Relaxed structures: Ti3Pt2PdZn2Al

One point defect at a time was put into Ti3Pt2PdZn2Al: Pt-on-Zn antisite; Pt vacancy. The perfect cell has 27 atoms. Its lattice was held, and the atoms relaxed.

A neutral Pt-on-Zn antisite in Ti3Pt2PdZn2Al (Amm2), 27-atom cell, relaxed in r2SCAN:
27
Lattice="0 0 -7.4195 0 -6.4473 -3.7097 -8.4678 0 0" pbc="T T T"
Ti -8.439 -6.388 -11.083
Ti -5.674 -6.388 -11.083
Pt -7.056 -4.512 -9.518
Zn -4.254 -4.539 -9.516
Zn -1.391 -4.539 -9.516
Pd -2.823 -6.434 -8.398
Pt -4.231 -2.088 -8.449
Pt -1.414 -2.088 -8.449
Pt -7.056 -1.999 -8.403
Ti -8.441 -4.009 -7.144
Ti -5.672 -4.009 -7.144
Ti -2.823 -3.998 -7.09
Al -4.234 -6.438 -6.252
Al -1.411 -6.438 -6.252
Zn -7.056 -1.915 -5.794
Zn -4.23 -1.919 -5.822
Zn -1.416 -1.919 -5.822
Pt -7.056 -4.34 -4.856
Pt -4.234 -4.33 -4.762
Pt -1.412 -4.33 -4.762
Pd -5.611 -0.098 -4.632
Pd -0.034 -0.098 -4.632
Ti -2.823 -6.43 -3.704
Ti -2.823 -2.438 -3.369
Ti -8.447 -2.508 -3.323
Ti -5.666 -2.508 -3.323
Al -7.056 -0.01 -2.568

A neutral Pt-on-Zn antisite in Ti3Pt2PdZn2Al (Amm2), 27-atom cell, relaxed in PBEsol:
27
Lattice="0 0 -7.3923 0 -6.4233 -3.6962 -8.3745 0 0" pbc="T T T"
Ti -2.792 -6.409 -11.069
Ti -8.348 -6.368 -11.035
Ti -5.61 -6.368 -11.035
Pt -6.979 -4.494 -9.483
Zn -4.209 -4.514 -9.486
Zn -1.374 -4.514 -9.486
Pd -2.792 -6.41 -8.367
Pt -4.186 -2.082 -8.417
Pt -1.397 -2.082 -8.417
Pt -6.979 -1.999 -8.38
Ti -8.348 -3.997 -7.118
Ti -5.609 -3.997 -7.118
Ti -2.792 -3.99 -7.069
Al -4.188 -6.416 -6.222
Al -1.395 -6.416 -6.222
Zn -6.979 -1.914 -5.783
Zn -4.183 -1.921 -5.802
Zn -1.4 -1.921 -5.802
Pt -6.979 -4.321 -4.826
Pt -4.187 -4.318 -4.742
Pt -1.396 -4.318 -4.742
Pd -5.551 -0.093 -4.619
Pd -0.032 -0.093 -4.619
Ti -2.792 -2.425 -3.36
Ti -8.358 -2.483 -3.324
Ti -5.6 -2.483 -3.324
Al -6.979 -0.004 -2.551

A neutral Pt vacancy in Ti3Pt2PdZn2Al (Amm2), 27-atom cell, relaxed in r2SCAN:
26
Lattice="0 0 -7.4195 0 -6.4473 -3.7097 -8.4678 0 0" pbc="T T T"
Zn -7.056 -4.544 -9.499
Zn -4.26 -4.542 -9.503
Zn -1.385 -4.542 -9.503
Pt -4.254 -2.113 -8.458
Pt -1.391 -2.113 -8.458
Pd -2.823 -6.443 -8.387
Pt -7.056 -2.112 -8.448
Ti -2.823 -0.032 -7.426
Ti -2.823 -3.975 -7.088
Ti -8.436 -3.998 -6.949
Ti -5.677 -3.998 -6.949
Zn -7.056 -1.886 -5.81
Zn -4.252 -1.893 -5.813
Zn -1.394 -1.893 -5.813
Pt -4.236 -4.332 -4.743
Pt -1.41 -4.332 -4.743
Pd -5.644 -0.001 -4.689
Pd -0.001 -0.001 -4.689
Ti -8.444 -6.351 -3.768
Ti -5.668 -6.351 -3.768
Ti -8.442 -2.545 -3.418
Ti -5.671 -2.545 -3.418
Ti -2.823 -2.447 -3.334
Al -7.056 -0.014 -2.573
Al -4.257 -0.013 -2.563
Al -1.388 -0.013 -2.563

A neutral Pt vacancy in Ti3Pt2PdZn2Al (Amm2), 27-atom cell, relaxed in PBEsol:
26
Lattice="0 0 -7.3923 0 -6.4233 -3.6962 -8.3745 0 0" pbc="T T T"
Zn -6.979 -4.518 -9.473
Zn -4.209 -4.516 -9.473
Zn -1.374 -4.516 -9.473
Pd -2.792 -6.419 -8.358
Pt -6.979 -2.103 -8.417
Pt -4.206 -2.103 -8.425
Pt -1.377 -2.103 -8.425
Ti -2.792 -0.028 -7.379
Ti -2.792 -3.973 -7.068
Ti -8.354 -3.986 -6.946
Ti -5.603 -3.986 -6.946
Zn -6.979 -1.892 -5.792
Zn -4.203 -1.896 -5.794
Zn -1.38 -1.896 -5.794
Pt -4.195 -4.319 -4.725
Pt -1.388 -4.319 -4.725
Pd -5.583 0 -4.672
Pd 0 0 -4.672
Ti -8.361 -6.338 -3.736
Ti -5.597 -6.338 -3.736
Ti -8.355 -2.524 -3.405
Ti -5.603 -2.524 -3.405
Ti -2.792 -2.428 -3.335
Al -6.979 -0.007 -2.549
Al -4.209 -0.013 -2.547
Al -1.374 -0.013 -2.547
